Relaxed structures: Ag2InGaS4

In Ag2InGaS4, a fraction x of the In atoms was replaced by Al. Every composition used one cell of 16 atoms with 2 of these sites, and the atoms and the lattice relaxed.

Ag2InGaS4 (C2/m), relaxed in r2SCAN (VASP):
{"group": "C2/m", "cell": {"a": 6.436, "b": 3.717, "c": 14.821, "beta": 90.08}, "sites": [["Ag", "4i", 0.1669, 0.5, 0.744], ["Ga", "2c", 0, 0, 0.5], ["In", "2a", 0, 0, 0], ["S", "4i", 0.1664, 0.5, 0.9024], ["S", "4i", 0.167, 0.5, 0.5858]]}

Ag2InGaS4 (C2/m), relaxed in PBEsol (VASP):
{"group": "C2/m", "cell": {"a": 6.401, "b": 3.7, "c": 14.685, "beta": 90.02}, "sites": [["Ag", "4i", 0.1671, 0.5, 0.2561], ["Ga", "2c", 0, 0, 0.5], ["In", "2a", 0, 0, 0], ["S", "4i", 0.1667, 0.5, 0.4139], ["S", "4i", 0.1667, 0.5, 0.0982]]}

Ag4AlInGa2S8 (C2/m), relaxed in PBEsol (VASP):
{"group": "C2/m", "cell": {"a": 29.723, "b": 3.613, "c": 6.305, "beta": 101.7}, "sites": [["Ag", "4i", 0.1263, 0.5, 0.2487], ["Ag", "4i", 0.1263, 0, 0.8416], ["Al", "2a", 0, 0, 0], ["Ga", "4i", 0.2495, 0.5, 0.7515], ["In", "2d", 0, 0.5, 0.5], ["S", "4i", 0.046, 0.5, 0.1925], ["S", "4i", 0.0467, 0, 0.7347], ["S", "4i", 0.2055, 0, 0.8771], ["S", "4i", 0.206, 0.5, 0.3704]]}

Ag2AlGaS4 (C2/m), relaxed in r2SCAN (VASP):
{"group": "C2/m", "cell": {"a": 6.156, "b": 3.556, "c": 14.596, "beta": 90.02}, "sites": [["Ag", "4i", 0.1669, 0.5, 0.2488], ["Al", "2a", 0, 0, 0], ["Ga", "2c", 0, 0, 0.5], ["S", "4i", 0.1666, 0.5, 0.4098], ["S", "4i", 0.1668, 0.5, 0.0873]]}

Ag2AlGaS4 (C2/m), relaxed in PBEsol (VASP):
{"group": "C2/m", "cell": {"a": 6.124, "b": 3.539, "c": 14.479, "beta": 90.03}, "sites": [["Ag", "4i", 0.1669, 0.5, 0.249], ["Al", "2a", 0, 0, 0], ["Ga", "2c", 0, 0, 0.5], ["S", "4i", 0.1666, 0.5, 0.4093], ["S", "4i", 0.1667, 0.5, 0.0881]]}
